Relaxed structures: Zr5Sn3P

In Zr5Sn3P, one Sn atom in 12 was replaced by Cd, Sb or Pb. All runs used one cell of 36 atoms, in which the atoms and the lattice relaxed.

Zr5Sn3P (P63/mcm), relaxed in r2SCAN:
{"group": "P6_3/mcm", "cell": {"a": 8.601, "c": 5.951}, "sites": [["P", "2b", 0, 0, 0], ["Sn", "6g", 0, 0.3997, 0.75], ["Zr", "4d", "1/3", "2/3", 0], ["Zr", "6g", 0, 0.2501, 0.25]]}

Zr5Sn3P (P63/mcm), relaxed in PBEsol:
{"group": "P6_3/mcm", "cell": {"a": 8.527, "c": 5.865}, "sites": [["P", "2b", 0, 0, 0], ["Sn", "6g", 0, 0.3987, 0.75], ["Zr", "4d", "1/3", "2/3", 0], ["Zr", "6g", 0, 0.251, 0.25]]}

Zr5Sn3P (P63/mcm), relaxed in r2SCAN+rVV10:
{"group": "P6_3/mcm", "cell": {"a": 8.579, "c": 5.925}, "sites": [["P", "2b", 0, 0, 0], ["Sn", "6g", 0, 0.3993, 0.75], ["Zr", "4d", "1/3", "2/3", 0], ["Zr", "6g", 0, 0.2508, 0.25]]}

Zr5Sn3P (P63/mcm), relaxed in HSE06:
{"group": "P6_3/mcm", "cell": {"a": 8.569, "c": 5.921}, "sites": [["P", "2b", 0, 0, 0], ["Sn", "6g", 0, 0.4, 0.75], ["Zr", "4d", "1/3", "2/3", 0], ["Zr", "6g", 0, 0.2498, 0.25]]}

Cd substituting for Sn in Zr5Sn3P (P63/mcm), 1 in 12, relaxed in r2SCAN:
{"group": "Amm2", "cell": {"a": 11.926, "b": 14.894, "c": 8.596}, "sites": [["Cd", "2b", 0.5, 0, 0.6037], ["P", "4c", 0.1246, 0, 0.0004], ["P", "4c", 0.3753, 0, 0.998], ["Sn", "2a", 0, 0, 0.6001], ["Sn", "4c", 0.2531, 0, 0.4008], ["Sn", "4d", 0, 0.2, 0.1999], ["Sn", "4e", 0.5, 0.1995, 0.1994], ["Sn", "8f", 0.25, 0.1997, 0.8001], ["Zr", "2a", 0, 0, 0.2499], ["Zr", "2b", 0.5, 0, 0.2477], ["Zr", "4c", 0.2491, 0, 0.7517], ["Zr", "4d", 0, 0.1251, 0.8751], ["Zr", "4e", 0.5, 0.1255, 0.8755], ["Zr", "8f", 0.1247, 0.1665, 0.4998], ["Zr", "8f", 0.2496, 0.1247, 0.1245], ["Zr", "8f", 0.3746, 0.1671, 0.4999]]}

Cd substituting for Sn in Zr5Sn3P (P63/mcm), 1 in 12, relaxed in PBEsol:
{"group": "Amm2", "cell": {"a": 11.743, "b": 14.769, "c": 8.525}, "sites": [["Cd", "2b", 0.5, 0, 0.605], ["P", "4c", 0.1247, 0, 0.0003], ["P", "4c", 0.3753, 0, 0.9982], ["Sn", "2a", 0, 0, 0.6011], ["Sn", "4c", 0.2528, 0, 0.3996], ["Sn", "4d", 0, 0.1996, 0.1993], ["Sn", "4e", 0.5, 0.1992, 0.1989], ["Sn", "8f", 0.2501, 0.1992, 0.8006], ["Zr", "2a", 0, 0, 0.2508], ["Zr", "2b", 0.5, 0, 0.249], ["Zr", "4c", 0.2491, 0, 0.7502], ["Zr", "4d", 0, 0.1256, 0.8747], ["Zr", "4e", 0.5, 0.1259, 0.8752], ["Zr", "8f", 0.1248, 0.1665, 0.4998], ["Zr", "8f", 0.2497, 0.1252, 0.125], ["Zr", "8f", 0.3747, 0.167, 0.5]]}

Cd substituting for Sn in Zr5Sn3P (P63/mcm), 1 in 12, relaxed in r2SCAN+rVV10:
{"group": "Amm2", "cell": {"a": 11.871, "b": 14.857, "c": 8.574}, "sites": [["Cd", "2b", 0.5, 0, 0.604], ["P", "4c", 0.1247, 0, 0.0004], ["P", "4c", 0.3754, 0, 0.9981], ["Sn", "2a", 0, 0, 0.6005], ["Sn", "4c", 0.2531, 0, 0.4004], ["Sn", "4d", 0, 0.1999, 0.1997], ["Sn", "4e", 0.5, 0.1994, 0.1992], ["Sn", "8f", 0.2501, 0.1995, 0.8003], ["Zr", "2a", 0, 0, 0.2505], ["Zr", "2b", 0.5, 0, 0.2487], ["Zr", "4c", 0.2492, 0, 0.7508], ["Zr", "4d", 0, 0.1254, 0.8749], ["Zr", "4e", 0.5, 0.1259, 0.875], ["Zr", "8f", 0.1247, 0.1665, 0.4998], ["Zr", "8f", 0.2497, 0.1251, 0.1248], ["Zr", "8f", 0.3746, 0.167, 0.5]]}

Cd substituting for Sn in Zr5Sn3P (P63/mcm), 1 in 12, relaxed in HSE06:
{"group": "Amm2", "cell": {"a": 11.88, "b": 14.837, "c": 8.564}, "sites": [["Cd", "2b", 0.5, 0, 0.6034], ["P", "4c", 0.1247, 0, 0.0005], ["P", "4c", 0.3753, 0, 0.998], ["Sn", "2a", 0, 0, 0.5997], ["Sn", "4c", 0.2532, 0, 0.4013], ["Sn", "4d", 0, 0.2002, 0.2001], ["Sn", "4e", 0.5, 0.1997, 0.1996], ["Sn", "8f", 0.25, 0.1998, 0.7998], ["Zr", "2a", 0, 0, 0.2492], ["Zr", "2b", 0.5, 0, 0.2468], ["Zr", "4c", 0.2489, 0, 0.7523], ["Zr", "4d", 0, 0.1248, 0.8755], ["Zr", "4e", 0.5, 0.1255, 0.8759], ["Zr", "8f", 0.1246, 0.1665, 0.4998], ["Zr", "8f", 0.2497, 0.1245, 0.1242], ["Zr", "8f", 0.3744, 0.1674, 0.4998]]}

Sb substituting for Sn in Zr5Sn3P (P63/mcm), 1 in 12, relaxed in r2SCAN:
{"group": "Amm2", "cell": {"a": 11.895, "b": 14.885, "c": 8.596}, "sites": [["P", "4c", 0.1252, 0, 0.9996], ["P", "4c", 0.375, 0, 0.0004], ["Sb", "2b", 0.5, 0, 0.6], ["Sn", "2a", 0, 0, 0.6002], ["Sn", "4c", 0.2475, 0, 0.3981], ["Sn", "4d", 0, 0.1997, 0.2001], ["Sn", "4e", 0.5, 0.2001, 0.2], ["Sn", "8f", 0.2501, 0.2, 0.8005], ["Zr", "2a", 0, 0, 0.25], ["Zr", "2b", 0.5, 0, 0.2509], ["Zr", "4c", 0.2503, 0, 0.7487], ["Zr", "4d", 0, 0.1252, 0.8749], ["Zr", "4e", 0.5, 0.1252, 0.8753], ["Zr", "8f", 0.1253, 0.1668, 0.5005], ["Zr", "8f", 0.2502, 0.1253, 0.1251], ["Zr", "8f", 0.3751, 0.1659, 0.5001]]}

Sb substituting for Sn in Zr5Sn3P (P63/mcm), 1 in 12, relaxed in PBEsol:
{"group": "Amm2", "cell": {"a": 11.726, "b": 14.757, "c": 8.522}, "sites": [["P", "4c", 0.1251, 0, 0.0007], ["P", "4c", 0.3747, 0, 0.9995], ["Sb", "2a", 0, 0, 0.6008], ["Sn", "2b", 0.5, 0, 0.6011], ["Sn", "4c", 0.2523, 0, 0.3973], ["Sn", "4d", 0, 0.1996, 0.1994], ["Sn", "4e", 0.5, 0.1992, 0.1996], ["Sn", "8f", 0.2499, 0.1995, 0.801], ["Zr", "2a", 0, 0, 0.2518], ["Zr", "2b", 0.5, 0, 0.2507], ["Zr", "4c", 0.2493, 0, 0.748], ["Zr", "4d", 0, 0.1254, 0.8747], ["Zr", "4e", 0.5, 0.1255, 0.8744], ["Zr", "8f", 0.1249, 0.1659, 0.5001], ["Zr", "8f", 0.2498, 0.1258, 0.1255], ["Zr", "8f", 0.3747, 0.1668, 0.5005]]}

Sb substituting for Sn in Zr5Sn3P (P63/mcm), 1 in 12, relaxed in r2SCAN+rVV10:
{"group": "Amm2", "cell": {"a": 11.846, "b": 14.848, "c": 8.575}, "sites": [["P", "4c", 0.1254, 0, 0.9996], ["P", "4c", 0.3751, 0, 0.0005], ["Sb", "2b", 0.5, 0, 0.6004], ["Sn", "2a", 0, 0, 0.6005], ["Sn", "4c", 0.2475, 0, 0.3978], ["Sn", "4d", 0, 0.1996, 0.1999], ["Sn", "4e", 0.5, 0.1999, 0.1998], ["Sn", "8f", 0.2501, 0.1998, 0.8007], ["Zr", "2a", 0, 0, 0.2503], ["Zr", "2b", 0.5, 0, 0.2517], ["Zr", "4c", 0.2505, 0, 0.7481], ["Zr", "4d", 0, 0.1253, 0.8747], ["Zr", "4e", 0.5, 0.1255, 0.8749], ["Zr", "8f", 0.1253, 0.1668, 0.5005], ["Zr", "8f", 0.2503, 0.1256, 0.1254], ["Zr", "8f", 0.3751, 0.1659, 0.5001]]}

Sb substituting for Sn in Zr5Sn3P (P63/mcm), 1 in 12, relaxed in HSE06:
{"group": "Amm2", "cell": {"a": 11.838, "b": 14.829, "c": 8.563}, "sites": [["P", "4c", 0.1257, 0, 0.9996], ["P", "4c", 0.3755, 0, 0.0005], ["Sb", "2b", 0.5, 0, 0.5996], ["Sn", "2a", 0, 0, 0.5997], ["Sn", "4c", 0.2476, 0, 0.3985], ["Sn", "4d", 0, 0.2, 0.2003], ["Sn", "4e", 0.5, 0.2003, 0.2001], ["Sn", "8f", 0.2502, 0.2002, 0.8003], ["Zr", "2a", 0, 0, 0.2489], ["Zr", "2b", 0.5, 0, 0.2511], ["Zr", "4c", 0.2509, 0, 0.7492], ["Zr", "4d", 0, 0.1246, 0.8754], ["Zr", "4e", 0.5, 0.1251, 0.875], ["Zr", "8f", 0.1254, 0.1668, 0.5005], ["Zr", "8f", 0.2505, 0.125, 0.1248], ["Zr", "8f", 0.3753, 0.1658, 0.5002]]}

Pb substituting for Sn in Zr5Sn3P (P63/mcm), 1 in 12, relaxed in r2SCAN:
{"group": "Amm2", "cell": {"a": 11.92, "b": 14.904, "c": 8.61}, "sites": [["P", "4c", 0.1256, 0, 0.9986], ["P", "4c", 0.3756, 0, 0.0008], ["Pb", "2a", 0, 0, 0.6011], ["Sn", "2b", 0.5, 0, 0.6005], ["Sn", "4c", 0.2504, 0, 0.3996], ["Sn", "4d", 0, 0.1999, 0.2003], ["Sn", "4e", 0.5, 0.1999, 0.1999], ["Sn", "8f", 0.2502, 0.1997, 0.7998], ["Zr", "2a", 0, 0, 0.2467], ["Zr", "2b", 0.5, 0, 0.2507], ["Zr", "4c", 0.2526, 0, 0.7506], ["Zr", "4d", 0, 0.1259, 0.8771], ["Zr", "4e", 0.5, 0.1252, 0.8751], ["Zr", "8f", 0.1256, 0.1678, 0.4994], ["Zr", "8f", 0.2502, 0.1251, 0.125], ["Zr", "8f", 0.3751, 0.1668, 0.4999]]}

Pb substituting for Sn in Zr5Sn3P (P63/mcm), 1 in 12, relaxed in PBEsol:
{"group": "Amm2", "cell": {"a": 11.742, "b": 14.777, "c": 8.537}, "sites": [["P", "4c", 0.1244, 0, 0.0009], ["P", "4c", 0.3744, 0, 0.9986], ["Pb", "2b", 0.5, 0, 0.6021], ["Sn", "2a", 0, 0, 0.6015], ["Sn", "4c", 0.2498, 0, 0.3985], ["Sn", "4d", 0, 0.1994, 0.1994], ["Sn", "4e", 0.5, 0.1994, 0.1999], ["Sn", "8f", 0.2498, 0.1992, 0.8003], ["Zr", "2a", 0, 0, 0.2516], ["Zr", "2b", 0.5, 0, 0.2478], ["Zr", "4c", 0.2475, 0, 0.7496], ["Zr", "4d", 0, 0.1256, 0.8747], ["Zr", "4e", 0.5, 0.1264, 0.8767], ["Zr", "8f", 0.1249, 0.1668, 0.4999], ["Zr", "8f", 0.2498, 0.1255, 0.1254], ["Zr", "8f", 0.3744, 0.1678, 0.4994]]}

Pb substituting for Sn in Zr5Sn3P (P63/mcm), 1 in 12, relaxed in r2SCAN+rVV10:
{"group": "Amm2", "cell": {"a": 11.864, "b": 14.866, "c": 8.588}, "sites": [["P", "4c", 0.1256, 0, 0.9987], ["P", "4c", 0.3756, 0, 0.0008], ["Pb", "2a", 0, 0, 0.6016], ["Sn", "2b", 0.5, 0, 0.6009], ["Sn", "4c", 0.2503, 0, 0.3992], ["Sn", "4d", 0, 0.1997, 0.2001], ["Sn", "4e", 0.5, 0.1997, 0.1997], ["Sn", "8f", 0.2502, 0.1995, 0.8], ["Zr", "2a", 0, 0, 0.2476], ["Zr", "2b", 0.5, 0, 0.2514], ["Zr", "4c", 0.2525, 0, 0.7499], ["Zr", "4d", 0, 0.1262, 0.8768], ["Zr", "4e", 0.5, 0.1256, 0.8747], ["Zr", "8f", 0.1256, 0.1677, 0.4994], ["Zr", "8f", 0.2502, 0.1254, 0.1254], ["Zr", "8f", 0.3751, 0.1668, 0.4999]]}

Pb substituting for Sn in Zr5Sn3P (P63/mcm), 1 in 12, relaxed in HSE06:
{"group": "Amm2", "cell": {"a": 11.857, "b": 14.849, "c": 8.579}, "sites": [["P", "4c", 0.1256, 0, 0.9986], ["P", "4c", 0.3755, 0, 0.0008], ["Pb", "2a", 0, 0, 0.6007], ["Sn", "2b", 0.5, 0, 0.6002], ["Sn", "4c", 0.2504, 0, 0.3999], ["Sn", "4d", 0, 0.2001, 0.2005], ["Sn", "4e", 0.5, 0.2, 0.2001], ["Sn", "8f", 0.2501, 0.1998, 0.7997], ["Zr", "2a", 0, 0, 0.2464], ["Zr", "2b", 0.5, 0, 0.2503], ["Zr", "4c", 0.2525, 0, 0.7509], ["Zr", "4d", 0, 0.1257, 0.8771], ["Zr", "4e", 0.5, 0.1251, 0.8753], ["Zr", "8f", 0.1256, 0.1678, 0.4994], ["Zr", "8f", 0.2502, 0.1249, 0.1249], ["Zr", "8f", 0.3751, 0.1668, 0.4999]]}
